Crystal record: Na2Mn2Si2O7 (Ama2)

The starting structure is that of Na2Zn2Si2O7 (Ama2), with Zn replaced by Mn.

VASP relaxed the atoms and the lattice in PBE+U, with PBE PAW potentials (O, Na_pv, Si, Mn_pv), a 520 eV cutoff, Gaussian smearing of 0.05 eV, U = 3.9 eV on Mn d and 2×5×5 k-points along the computed cell's own vectors. r2SCAN was run once at that geometry, with no U, from the same starting spins. The spins are collinear and spin–orbit coupling is left out, so no moment has an orbital part. An atom's moment is the part within a sphere round it, so the atoms' moments needn't add up to the cell's. In a test, such moments on V to Ni lay typically 0.2 to 0.4 μB from measured ordered moments. In a test, a search of spin orders like the one below ended with antiparallel spins for three in four known antiferromagnets, and with parallel ones for seven in eight ferromagnets.

Computing times, on virtual CPUs of a shared Intel Xeon server
Method | k-points | Work | Runs | Total CPU time
PBE+U (VASP) | 2×5×5 | 1 cell of 26 atoms, relaxed | 6 | 2.5 h
r2SCAN (VASP) | 2×5×5 | 1 cell of 26 atoms, fixed geometry | 1 | 53 min
A total includes any relaxation, mostly from another method's geometry, and further runs for band edges, spin states, other properties or references, whose cells and meshes can differ.

The PBE+U formation energy is against the pure elements, each relaxed by the same method but with no U on Mn. It includes the fitted corrections of Wang et al. (2021) that the Materials Project uses: −0.687 eV for each O and −1.668 eV for each Mn. In a test on known compounds, such values lay typically 0.05 eV per atom from measured enthalpies, and over 0.18 in one case of ten. It doesn't show whether the crystal is stable against other compounds.

The crystal is orthorhombic (Ama2). Its 26-atom cell in fractional coordinates:
a, b, c = 13.896, 5.508, 5.508 Å; α, β, γ = 122.84°, 90°, 90°
O 0.3703 0.7203 0.6607
O 0.6297 0.6607 0.7203
O 0.1297 0.7203 0.6607
O 0.8703 0.6607 0.7203
O 0.4356 0.4442 0.9076
O 0.5644 0.9076 0.4442
O 0.0644 0.4442 0.9076
O 0.9356 0.9076 0.4442
O 0.3737 0.1333 0.3511
O 0.6263 0.3511 0.1333
O 0.1263 0.1333 0.3511
O 0.8737 0.3511 0.1333
O 0.75 0.803 0.4323
O 0.25 0.4323 0.803
Na 0.25 0.0474 0.9917
Na 0.75 0.9917 0.0474
Na 0.5 0.0088 0.0088
Na 0 0.0088 0.0088
Si 0.3591 0.4292 0.6684
Si 0.6409 0.6684 0.4292
Si 0.1409 0.4292 0.6684
Si 0.8591 0.6684 0.4292
Mn 0.4172 0.769 0.344
Mn 0.5828 0.344 0.769
Mn 0.0828 0.769 0.344
Mn 0.9172 0.344 0.769

Spin moments in μB, in the same order of atoms:
PBE+U: 0.02 −0.02 −0.02 0.02 0.00 0.00 0.00 0.00 0.02 −0.02 −0.02 0.02 0.00 0.00 0.00 0.00 0.00 0.00 0.01 −0.01 −0.01 0.01 4.58 −4.58 −4.58 4.58
r2SCAN: 0.04 −0.04 −0.04 0.04 0.00 0.00 0.00 0.00 0.04 −0.04 −0.04 0.04 0.00 0.00 0.00 0.00 0.00 0.00 0.01 −0.01 −0.01 0.01 4.49 −4.49 −4.49 4.49

Property | Method and value
Net spin moment of the 26-atom cell | PBE+U gives 0.00 μB, r2SCAN gives 0.00 μB
Formation energy | PBE+U gives −2.644 eV/atom
Volume | PBE+U gives 13.62 Å³ per atom

In PBE+U the state given has antiparallel spins that cancel, and a gap at the computed k-points. Its spins started with sizes of 5 μB on Mn. The crystal was first relaxed from a start with parallel spins, and two other patterns of signs were then tried at that geometry. The lower lay 11 meV per atom of Mn below the first state, so it was relaxed in its turn and is the one given. The first had parallel spins, with a net moment of 20.00 μB for this cell. An order that wasn't tried may lie lower. The relaxation kept the symmetry of the atoms and their starting spins. Any distortions of under 0.02 Å were then averaged out.